Relaxed structures: SiGe5N8

Biaxial strain was applied to SiGe5N8 in the (001) plane. Positive strain is tensile. Indices refer to the conventional cell of the ordered crystal (Pm). On the hexagonal axes of the simpler crystal in which Ge and Si aren't told apart, (001) is of the type {10-10}. The atoms and the rest of the lattice relaxed, so that the only stress is the imposed one.

SiGe5N8 (Pm), +0.5% biaxial strain in the (001) plane, relaxed in LDA (GPAW):
{"group": "Pm", "cell": {"a": 7.945, "b": 3.059, "c": 7.951, "beta": 119.69}, "sites": [["Ge", "1a", 0.2387, 0, 0.4094], ["Ge", "1a", 0.5887, 0, 0.8291], ["Ge", "1b", 0.4045, 0.5, 0.1646], ["Ge", "1b", 0.7699, 0.5, 0.597], ["Ge", "1b", 0.8307, 0.5, 0.2349], ["N", "1a", 0.3194, 0, 0.0157], ["N", "1a", 0.3257, 0, 0.6699], ["N", "1a", 0.6995, 0, 0.6734], ["N", "1a", 0.9743, 0, 0.2997], ["N", "1b", 0.0387, 0.5, 0.7005], ["N", "1b", 0.3102, 0.5, 0.335], ["N", "1b", 0.6622, 0.5, 0.9733], ["N", "1b", 0.6667, 0.5, 0.3332], ["Si", "1a", 0.1707, 0, 0.7644]]}

SiGe5N8 (Pm), +1% biaxial strain in the (001) plane, relaxed in LDA (GPAW):
{"group": "Pm", "cell": {"a": 7.929, "b": 3.074, "c": 7.936, "beta": 119.23}, "sites": [["Ge", "1a", 0.2387, 0, 0.41], ["Ge", "1a", 0.5878, 0, 0.8285], ["Ge", "1b", 0.4055, 0.5, 0.1653], ["Ge", "1b", 0.7698, 0.5, 0.5963], ["Ge", "1b", 0.8311, 0.5, 0.2328], ["N", "1a", 0.3199, 0, 0.0171], ["N", "1a", 0.3252, 0, 0.6704], ["N", "1a", 0.6986, 0, 0.6718], ["N", "1a", 0.9741, 0, 0.2976], ["N", "1b", 0.039, 0.5, 0.7027], ["N", "1b", 0.3109, 0.5, 0.3365], ["N", "1b", 0.6617, 0.5, 0.972], ["N", "1b", 0.6673, 0.5, 0.3326], ["Si", "1a", 0.1705, 0, 0.7664]]}

SiGe5N8 (Pm), +1.5% biaxial strain in the (001) plane, relaxed in LDA (GPAW):
{"group": "Pm", "cell": {"a": 7.913, "b": 3.089, "c": 7.921, "beta": 118.76}, "sites": [["Ge", "1a", 0.2387, 0, 0.4105], ["Ge", "1a", 0.5867, 0, 0.8278], ["Ge", "1b", 0.4066, 0.5, 0.166], ["Ge", "1b", 0.7698, 0.5, 0.5957], ["Ge", "1b", 0.8315, 0.5, 0.2306], ["N", "1a", 0.3205, 0, 0.0185], ["N", "1a", 0.3246, 0, 0.6709], ["N", "1a", 0.6978, 0, 0.6702], ["N", "1a", 0.9739, 0, 0.2952], ["N", "1b", 0.0392, 0.5, 0.7052], ["N", "1b", 0.3116, 0.5, 0.338], ["N", "1b", 0.661, 0.5, 0.9707], ["N", "1b", 0.6679, 0.5, 0.3321], ["Si", "1a", 0.1703, 0, 0.7686]]}

SiGe5N8 (Pm), +1.5% biaxial strain in the (001) plane, other dimensions held, relaxed in LDA (GPAW):
{"group": "Pm", "cell": {"a": 7.99, "b": 3.089, "c": 7.997, "beta": 119.41}, "sites": [["Ge", "1a", 0.2364, 0, 0.4095], ["Ge", "1a", 0.5887, 0, 0.8272], ["Ge", "1b", 0.4047, 0.5, 0.1667], ["Ge", "1b", 0.7716, 0.5, 0.5966], ["Ge", "1b", 0.8291, 0.5, 0.2321], ["N", "1a", 0.3209, 0, 0.018], ["N", "1a", 0.3258, 0, 0.6705], ["N", "1a", 0.6998, 0, 0.6714], ["N", "1a", 0.9722, 0, 0.2983], ["N", "1b", 0.0406, 0.5, 0.7036], ["N", "1b", 0.308, 0.5, 0.3354], ["N", "1b", 0.6628, 0.5, 0.9707], ["N", "1b", 0.6667, 0.5, 0.3327], ["Si", "1a", 0.1725, 0, 0.7674]]}
